RbInBr2 (C2/c)

RbInBr2 was modelled from CsInBr2 (C2/c) by replacing Cs by Rb.

How was it computed?
The geometry is from r2SCAN (VASP, 450 eV cutoff) under symmetry constraints. Single-point runs followed with G0W0@PBE (VASP). Values from PBEsol (VASP) follow a separate relaxation.

Computing times, on virtual CPUs of a shared AMD EPYC server
Method | k-points | One run
r2SCAN (VASP) | 4×4×4 | not given
r2SCAN (GPAW) | 4×4×4 | 5.8 min on 8 CPUs
PBEsol (VASP) | 4×4×4 | not given
LAK (VASP) | 4×4×4 | not given
HSE06 (VASP) | 3×3×3 | not given
HSE12s (VASP) | 2×2×2 | not given
G0W0@PBE (VASP) | 2×2×2 | not given
evGW0@r2SCAN (VASP) | 2×2×2 | not given
One run is the wall time to compute the 8-atom cell from scratch, at fixed geometry with those k-points, plus any analysis of its bands, orbitals and charges, which differs between methods. Semilocal runs correct the energies, forces and stresses of HSE06 (VASP) for a coarse k-mesh, and a single run's time leaves them out.

The G0W0@PBE gap is rough, as its basis and k-mesh aren't fully converged. The formation energy's elemental references include the Br2 molecule.

Where are the atoms?
data_RbInBr2
_symmetry_space_group_name_H-M 'C2/c'
_symmetry_Int_Tables_number 15
_cell_length_a 10.112
_cell_length_b 9.175
_cell_length_c 8.196
_cell_angle_alpha 90
_cell_angle_beta 125.83
_cell_angle_gamma 90
loop_
_atom_site_label
_atom_site_fract_x
_atom_site_fract_y
_atom_site_fract_z
Br1 0.2095 0.4222 0.2457
In1 0 0.6465 0.25
Rb1 0 0.1278 0.25

What does the calculation predict?
Property | Method and value
Band gap (eV) | r2SCAN gives 2.34, G0W0@PBE gives 3.52, PBEsol gives 1.96
Formation energy (eV/atom) | r2SCAN gives −1.456, PBEsol gives −1.270
Volume per atom (Å³) | r2SCAN gives 38.53, PBEsol gives 37.17
Mean static permittivity | PBEsol gives 14.5
Bulk modulus (GPa) | PBEsol gives 12

In r2SCAN the gap is direct; the valence edge is mainly Br p and In s; the conduction edge is mainly In p. The self-consistent evGW0@r2SCAN in the program VASP gives a band gap of 3.86 eV. The machine-learned potential MACE-MPA-0 disagrees on the volume per atom, giving 42.17 Å³. Local-orbital vdW-DF-C09 in the program SIESTA has no result, as its relaxation didn't settle in 14 steps.

What is known of its stability?
At 0 K, PBEsol finds no imaginary vibration at the zone centre.